Magnetic moments of Tl2NiC2O6 (R-3)

The starting structure is that of Na2MgC2O6 (R-3), with Mg replaced by Ni, and Na replaced by Tl.

Method
VASP relaxed the atoms and the lattice in PBE+U, with PBE PAW potentials (C, O, Ni_pv, Tl_d), a 520 eV cutoff, Gaussian smearing of 0.05 eV, U = 6.2 eV on Ni d and 5×5×5 k-points along the computed cell's own vectors. r2SCAN was run once at that geometry, with no U, from the same starting spins. The spins are collinear and spin–orbit coupling is left out, so no moment has an orbital part. An atom's moment is the part within a sphere round it, so the atoms' moments needn't add up to the cell's. In a test, such moments on V to Ni lay typically 0.2 to 0.4 μB from measured ordered moments. In a test, a search of spin orders like the one below ended with antiparallel spins for three in four known antiferromagnets, and with parallel ones for seven in eight ferromagnets.

Computing times, on virtual CPUs of a shared server
Method | k-points | Work | Runs | Total CPU time
PBE+U (VASP) | 5×5×5 | 1 cell of 11 atoms, relaxed | 7 | 4.5 h
r2SCAN (VASP) | 5×5×5 | 1 cell of 11 atoms, fixed geometry | 1 | 11 min
A total includes any relaxation, mostly from another method's geometry, and further runs for band edges, spin states, other properties or references, whose cells and meshes can differ.

The atoms moved far, or the cell changed much in shape, as it relaxed. So its bonds may not be those of the starting structure. The PBE+U formation energy is against the pure elements, each relaxed by the same method but with no U on Ni. It includes the fitted corrections of Wang et al. (2021) that the Materials Project uses: −0.687 eV for each O and −2.541 eV for each Ni. In a test on known compounds, such values lay typically 0.05 eV per atom from measured enthalpies, and over 0.18 in one case of ten. It doesn't show whether the crystal is stable against other compounds.

Results
Property | Method and value
Net spin moment of the 11-atom cell | PBE+U gives 2.00 μB, r2SCAN gives 2.00 μB
Formation energy | PBE+U gives −1.573 eV/atom
Volume | PBE+U gives 16.09 Å³ per atom

In PBE+U the state given has parallel spins, and a gap at the computed k-points. Its spins started with sizes of 3 μB on Ni. The crystal was first relaxed from a start with parallel spins, and two other patterns of signs were then tried at that geometry. The first state is the one given. The nearest other had antiparallel spins that cancel, and lay within 1 meV per atom of Ni of it, above or below. So small a difference leaves the true order open. The relaxation kept the symmetry of the atoms and their starting spins. Any distortions of under 0.02 Å were then averaged out.

Structure
The crystal is trigonal, R-3 (No. 148, hexagonal axes), with a = 4.958 Å, c = 24.947 Å. These and the sites are of the conventional cell, and the computed one has 11 atoms.

Element | Site | Position | Spin moment in PBE+U (μB) | Spin moment in r2SCAN (μB)
C | 6c | 0, 0, 0.3808 | 0.01 | 0.01
O | 18f | 0.1012, 0.3825, 0.0489 | 0.02 | 0.04
Ni | 3a | 0, 0, 0 | 1.82 | 1.72
Tl | 6c | 0, 0, 0.2236 | 0.00 | 0.00